Computed properties of ScCu3O6 (Cmmm)

The starting structure is a calculated one from the Alexandria database (agm006047056).

We optimised the atoms and lattice with plane-wave r2SCAN in VASP, keeping the symmetry. For comparison we relaxed it with the machine-learned potential SevenNet-0.

Computing times, on virtual CPUs of a shared Intel Xeon server
Method | k-points | One run
r2SCAN (VASP) | 6×6×10 | not given
r2SCAN (GPAW) | 6×6×10 | 5.1 min on 8 CPUs
v2-sregTM (VASP) | 6×6×10 | not given
TPSS (VASP) | 6×6×10 | not given
SevenNet-0 | n/a | under 1 s on 1 CPU
PBEsol+DMFT (w2dynamics) | 12×6×6 | not given
One run is the wall time to compute the 10-atom cell from scratch, at fixed geometry with those k-points, plus any analysis of its bands, orbitals and charges, which differs between methods. DMFT's k-points and times are for primitive cells, which can have fewer atoms, and one run covers its bands and all the iterations of its loop.

The density of states is a broadened average over interpolated bands, and can be 20% or more from the value at the Fermi level itself. The k-mesh alone can make changes of about 3% in the density of states, so its trend here is hardly resolved.

Orthorhombic, Cmmm (No. 65), with a = 6.720 Å, b = 9.577 Å, c = 3.172 Å
O 4j (0, 0.349, 1/2), 8p (0.202, 0.126, 0)
Sc 2b (0, 1/2, 0)
Cu 2a (0, 0, 0), 4f (1/4, 1/4, 1/2)

Formation energy (eV/atom): r2SCAN gives −1.356, SevenNet-0 gives −1.212
Volume per atom (Å³): r2SCAN gives 10.21, SevenNet-0 gives 10.45
Bulk modulus (GPa): SevenNet-0 gives 171
Density of states at E_F (states/eV per atom): r2SCAN gives 0.65

It has no band gap in r2SCAN, and the states at the Fermi level are mainly Cu d and O p. Dynamical mean-field theory (PBEsol+DMFT in w2dynamics; U = 9.4 eV and J = 0.98 eV on Cu d; a static U of 8 eV on O p) describes the paramagnet at 600 K. Such results depend on U and J, and some true Mott insulators stay metals. The paramagnet is a Fermi liquid. It has a mass enhancement of 1.6 and no large unscreened d moment.

At 0 K, SevenNet-0 finds no imaginary vibration in a supercell of 20 atoms.